Computed properties of CrMnB8 (C2/m)

This crystal was derived from CrFeB8 (C2/m; itself made from MnB4 by substitution) by replacing Fe by Mn.

How was it computed?
Quantum ESPRESSO relaxed the cell in PBE, with GBRV 1.5 ultrasoft PBE pseudopotentials, cutoffs of 40 Ry for the orbitals and 320 Ry for the density, and Gaussian smearing of 0.1 eV. That geometry also served for r2SCAN+rVV10 (VASP). A copy was also relaxed with the machine-learned potential PET-OMat-S.

Computing times, on virtual CPUs of a shared server
Method | k-points | One run
PBE (Quantum ESPRESSO) | 12×12×5 | 3.4 min on 8 CPUs
r2SCAN+rVV10 (VASP) | 12×12×5 | not given
PET-OMat-S | n/a | under 1 s on 1 CPU
One run is the wall time to compute the 10-atom cell from scratch, at fixed geometry with those k-points, plus any analysis of its bands, orbitals and charges, which differs between methods.

A machine-learned potential finds that this structure, once disturbed, distorts and gains at least 13 meV per atom. The formation energy's elemental references include antiferromagnetic fcc Mn. The spins were started parallel, and another order may lie lower.

Where are the atoms?
data_CrMnB8
_symmetry_space_group_name_H-M 'C2/m'
_symmetry_Int_Tables_number 12
_cell_length_a 7.176
_cell_length_b 2.897
_cell_length_c 7.169
_cell_angle_alpha 90
_cell_angle_beta 98.28
_cell_angle_gamma 90
loop_
_atom_site_label
_atom_site_fract_x
_atom_site_fract_y
_atom_site_fract_z
B1 0.0714 0 0.2312
B2 0.2707 0 0.4297
B3 0.4289 0 0.2715
B4 0.2304 0 0.072
Cr1 0 0.5 0
Mn1 0 0 0.5

What does the calculation predict?
Formation energy (eV/atom): PBE gives −0.290, PET-OMat-S gives −0.267
Spin moment per atom (μB): PBE gives 0.06, r2SCAN+rVV10 gives 0.07
Volume per atom (Å³): PBE gives 7.37, PET-OMat-S gives 7.34
Bulk modulus (GPa): PET-OMat-S gives 269

It has no band gap in PBE, and the states at the Fermi level are mainly Mn d, B p and Cr d.

What is known of its stability?
At 0 K, PET-OMat-S finds it unstable, with imaginary vibration in a supercell of 40 atoms (down to 176i cm⁻¹).